Orthorhombic SrPd2In from first principles

This crystal was derived from SrPd2In (P63/mmc) by relaxing it anew from a structure of space group Pmma.

VASP relaxed the cell in r2SCAN, with PBE PAW potentials (Sr_sv, Pd, In_d), a 450 eV cutoff, Gaussian smearing of 0.1 eV. A copy was also relaxed with PBEsol (VASP) and the machine-learned potential SevenNet-l3i5.

Computing times, on virtual CPUs of a shared AMD EPYC server
Method | k-points | One run
r2SCAN (VASP) | 7×9×5 | not given
r2SCAN (GPAW) | 7×9×5 | 7.1 min on 8 CPUs
PBEsol (VASP) | 7×9×5 | not given
TASK (VASP) | 7×9×5 | not given
SevenNet-l3i5 | n/a | under 1 s on 1 CPU
One run is the wall time to compute the 8-atom cell from scratch, at fixed geometry with those k-points, plus any analysis of its bands, orbitals and charges, which differs between methods.

The density of states is a broadened average over interpolated bands, and can be 20% or more from the value at the Fermi level itself.

Property | r2SCAN | PBEsol | SevenNet-l3i5
Formation energy (eV/atom) | −0.667 | −0.595 | −0.599
Volume per atom (Å³) | 22.83 | 22.07 | 23.42
Density of states at E_F (states/eV per atom) | 0.38 | 0.42 | n/a

It has no band gap in r2SCAN.

At 0 K, SevenNet-l3i5 finds almost no stiffness against one strain. In r2SCAN another structure, of space group Pmmn, lies 30 meV/atom lower.

The crystal is orthorhombic (Pmma). Its primitive cell in POSCAR format:
SrPd2In
1.0
5.6577 0 0
0 4.4642 0
0 0 7.2317
Sr Pd In
2 4 2
Direct
0.75 0 0.2831
0.25 0 0.7169
0.5 0.5 0
0 0.5 0
0.75 0 0.865
0.25 0 0.135
0.75 0.5 0.6592
0.25 0.5 0.3408